Relaxed structures: Bi3Te2S

The amount of B in Bi3Te2S was varied, by putting it in place of one S atom in cells of 36 and 24 atoms. In each cell the atoms and the lattice relaxed.

B substituting for S in Bi3Te2S (P-3m1), 16.7% B, relaxed in PBE+D3(BJ) (GPAW):
{"group": "P31m", "cell": {"a": 7.403, "c": 23.294}, "sites": [["B", "1a", 0, 0, 0.0616], ["Bi", "1a", 0, 0, 0.2728], ["Bi", "1a", 0, 0, 0.5362], ["Bi", "2b", "1/3", "2/3", 0.2756], ["Bi", "2b", "1/3", "2/3", 0.5361], ["Bi", "3c", 0, 0.333, 0.4597], ["Bi", "3c", 0, 0.3351, 0.7234], ["Bi", "3c", 0, 0.6676, 0.9022], ["Bi", "3c", 0, 0.6822, 0.0945], ["S", "2b", "1/3", "2/3", 0.0432], ["S", "3c", 0, 0.3157, 0.9567], ["Te", "1a", 0, 0, 0.8147], ["Te", "2b", "1/3", "2/3", 0.8108], ["Te", "3c", 0, 0.3303, 0.1908], ["Te", "3c", 0, 0.6663, 0.6455], ["Te", "3c", 0, 0.6663, 0.3551]]}

B substituting for S in Bi3Te2S (P-3m1), 25% B, spin-polarized, relaxed in PBE+D3(BJ) (GPAW):
24
Lattice="4.2626 0 0 -2.1313 3.6915 0 0 0 46.5616" pbc="T T T"
S 0 2.461 1.169
Bi 0 0 2.441
Te 2.131 1.23 4.526
Bi 0 2.461 6.605
Te 0 0 8.428
Bi 2.131 1.23 10.93
Bi 0 2.461 12.739
Te 0 0 15.05
Bi 2.131 1.23 16.994
Te 0 2.461 18.89
Bi 0 0 21.377
B 2.131 1.23 21.873
S 0 2.461 24.176
Bi 0 0 25.484
Te 2.131 1.23 27.561
Bi 0 2.461 29.629
Te 0 0 31.444
Bi 2.131 1.23 33.926
Bi 0 2.461 35.685
Te 0 0 38.184
Bi 2.131 1.23 40.003
Te 0 2.461 42.052
Bi 0 0 44.157
S 2.131 1.23 45.415
